Relaxed structures: Ga2SeS

In Ga2SeS, every Ga atom was replaced by Al or In. Each began in the structure of Ga2SeS, and the atoms and the lattice relaxed within its symmetry.

Ga2SeS (P-6m2), relaxed in PBE+D3(BJ) (VASP):
{"group": "P-6m2", "cell": {"a": 3.68, "c": 15.671}, "sites": [["Ga", "2g", 0, 0, 0.4222], ["Ga", "2i", "2/3", "1/3", 0.0782], ["S", "2g", 0, 0, 0.145], ["Se", "2i", "2/3", "1/3", 0.3443]]}

Ga2SeS (P-6m2), relaxed in LDA (CP2K):
{"group": "P-6m2", "cell": {"a": 3.634, "c": 15.545}, "sites": [["Ga", "2g", 0, 0, 0.4227], ["Ga", "2i", "2/3", "1/3", 0.0777], ["S", "2g", 0, 0, 0.1445], ["Se", "2i", "2/3", "1/3", 0.345]]}

Al2SeS (P-6m2), relaxed in r2SCAN+rVV10 (VASP):
{"group": "P-6m2", "cell": {"a": 3.652, "c": 16.177}, "sites": [["Al", "2g", 0, 0, 0.4203], ["Al", "2i", "2/3", "1/3", 0.0799], ["S", "2g", 0, 0, 0.1417], ["Se", "2i", "2/3", "1/3", 0.3469]]}

Al2SeS (P-6m2), relaxed in LDA (CP2K):
{"group": "P-6m2", "cell": {"a": 3.605, "c": 15.917}, "sites": [["Al", "2g", 0, 0, 0.4198], ["Al", "2i", "2/3", "1/3", 0.0803], ["S", "2g", 0, 0, 0.1447], ["Se", "2i", "2/3", "1/3", 0.344]]}

In2SeS (P-6m2), relaxed in r2SCAN+rVV10 (VASP):
{"group": "P-6m2", "cell": {"a": 3.945, "c": 16.63}, "sites": [["In", "2g", 0, 0, 0.4163], ["In", "2i", "2/3", "1/3", 0.0841], ["S", "2g", 0, 0, 0.1519], ["Se", "2i", "2/3", "1/3", 0.3375]]}

In2SeS (P-6m2), relaxed in LDA (CP2K):
{"group": "P-6m2", "cell": {"a": 3.9, "c": 16.274}, "sites": [["In", "2g", 0, 0, 0.4157], ["In", "2i", "2/3", "1/3", 0.0847], ["S", "2g", 0, 0, 0.1547], ["Se", "2i", "2/3", "1/3", 0.3347]]}

Al2SeS (P-6m2), held on the lattice of Ga2SeS, relaxed in PBE+D3(BJ) (VASP):
{"group": "P-6m2", "cell": {"a": 3.68, "c": 15.679}, "sites": [["Al", "2g", 0, 0, 0.4185], ["Al", "2i", "2/3", "1/3", 0.0817], ["S", "2g", 0, 0, 0.1453], ["Se", "2i", "2/3", "1/3", 0.3425]]}

Al2SeS (P-6m2), held on the lattice of Ga2SeS, relaxed in r2SCAN+rVV10 (VASP):
{"group": "P-6m2", "cell": {"a": 3.667, "c": 15.811}, "sites": [["Al", "2g", 0, 0, 0.4187], ["Al", "2i", "2/3", "1/3", 0.0814], ["S", "2g", 0, 0, 0.1438], ["Se", "2i", "2/3", "1/3", 0.3445]]}

Al2SeS (P-6m2), held on the lattice of Ga2SeS, relaxed in LDA (CP2K):
{"group": "P-6m2", "cell": {"a": 3.635, "c": 15.534}, "sites": [["Al", "2g", 0, 0, 0.4181], ["Al", "2i", "2/3", "1/3", 0.0819], ["S", "2g", 0, 0, 0.1466], ["Se", "2i", "2/3", "1/3", 0.3417]]}
